Relaxed structures: HfRhNi4

In HfRhNi4, one Rh atom in 4 was replaced by Mn, Ag or Au. All runs used one cell of 24 atoms, in which the atoms and the lattice relaxed.

HfRhNi4 (F-43m), relaxed in PBEsol:
{"group": "F-43m", "cell": {"a": 6.648}, "sites": [["Hf", "4a", 0, 0, 0], ["Ni", "16e", 0.1241, 0.1241, 0.3759], ["Rh", "4d", 0.25, 0.25, 0.75]]}

HfRhNi4 (F-43m), relaxed in HSE06:
{"group": "F-43m", "cell": {"a": 6.672}, "sites": [["Hf", "4a", 0, 0, 0], ["Ni", "16e", 0.1238, 0.1238, 0.3762], ["Rh", "4d", 0.25, 0.25, 0.75]]}

Mn substituting for Rh in HfRhNi4 (F-43m), 1 in 4, spin-polarized, relaxed in PBEsol:
{"group": "P-43m", "cell": {"a": 6.659}, "sites": [["Hf", "4e", 0.2439, 0.2439, 0.7561], ["Mn", "1b", 0.5, 0.5, 0.5], ["Ni", "4e", 0.1269, 0.1269, 0.1269], ["Ni", "12i", 0.1282, 0.3758, 0.3758], ["Rh", "3d", 0, 0, 0.5]]}

Mn substituting for Rh in HfRhNi4 (F-43m), 1 in 4, spin-polarized, relaxed in r2SCAN (doubtful):
{"group": "P-43m", "cell": {"a": 6.695}, "sites": [["Hf", "4e", 0.2434, 0.2434, 0.7566], ["Mn", "1b", 0.5, 0.5, 0.5], ["Ni", "4e", 0.127, 0.127, 0.127], ["Ni", "12i", 0.1285, 0.3755, 0.3755], ["Rh", "3d", 0, 0, 0.5]]}

Mn substituting for Rh in HfRhNi4 (F-43m), 1 in 4, spin-polarized, relaxed in HSE06 (doubtful):
{"group": "P-43m", "cell": {"a": 6.73}, "sites": [["Hf", "4e", 0.2417, 0.2417, 0.7583], ["Mn", "1b", 0.5, 0.5, 0.5], ["Ni", "4e", 0.127, 0.127, 0.127], ["Ni", "12i", 0.1299, 0.3749, 0.3749], ["Rh", "3d", 0, 0, 0.5]]}

Ag substituting for Rh in HfRhNi4 (F-43m), 1 in 4, relaxed in PBEsol:
{"group": "P-43m", "cell": {"a": 6.669}, "sites": [["Ag", "1b", 0.5, 0.5, 0.5], ["Hf", "4e", 0.2453, 0.2453, 0.7547], ["Ni", "4e", 0.1262, 0.1262, 0.1262], ["Ni", "12i", 0.1242, 0.3735, 0.3735], ["Rh", "3d", 0, 0, 0.5]]}

Ag substituting for Rh in HfRhNi4 (F-43m), 1 in 4, relaxed in r2SCAN:
{"group": "P-43m", "cell": {"a": 6.693}, "sites": [["Ag", "1b", 0.5, 0.5, 0.5], ["Hf", "4e", 0.2451, 0.2451, 0.7549], ["Ni", "4e", 0.1264, 0.1264, 0.1264], ["Ni", "12i", 0.1244, 0.3735, 0.3735], ["Rh", "3d", 0, 0, 0.5]]}

Ag substituting for Rh in HfRhNi4 (F-43m), 1 in 4, relaxed in HSE06:
{"group": "P-43m", "cell": {"a": 6.696}, "sites": [["Ag", "1b", 0.5, 0.5, 0.5], ["Hf", "4e", 0.2437, 0.2437, 0.7563], ["Ni", "4e", 0.127, 0.127, 0.127], ["Ni", "12i", 0.1251, 0.3738, 0.3738], ["Rh", "3d", 0, 0, 0.5]]}

Au substituting for Rh in HfRhNi4 (F-43m), 1 in 4, relaxed in PBEsol:
{"group": "P-43m", "cell": {"a": 6.668}, "sites": [["Au", "1b", 0.5, 0.5, 0.5], ["Hf", "4e", 0.2464, 0.2464, 0.7536], ["Ni", "4e", 0.1259, 0.1259, 0.1259], ["Ni", "12i", 0.1237, 0.3731, 0.3731], ["Rh", "3d", 0, 0, 0.5]]}

Au substituting for Rh in HfRhNi4 (F-43m), 1 in 4, relaxed in r2SCAN:
{"group": "P-43m", "cell": {"a": 6.692}, "sites": [["Au", "1b", 0.5, 0.5, 0.5], ["Hf", "4e", 0.2463, 0.2463, 0.7537], ["Ni", "4e", 0.1261, 0.1261, 0.1261], ["Ni", "12i", 0.1238, 0.373, 0.373], ["Rh", "3d", 0, 0, 0.5]]}

Au substituting for Rh in HfRhNi4 (F-43m), 1 in 4, relaxed in HSE06:
{"group": "P-43m", "cell": {"a": 6.694}, "sites": [["Au", "1b", 0.5, 0.5, 0.5], ["Hf", "4e", 0.2451, 0.2451, 0.7549], ["Ni", "4e", 0.1266, 0.1266, 0.1266], ["Ni", "12i", 0.1245, 0.3733, 0.3733], ["Rh", "3d", 0, 0, 0.5]]}
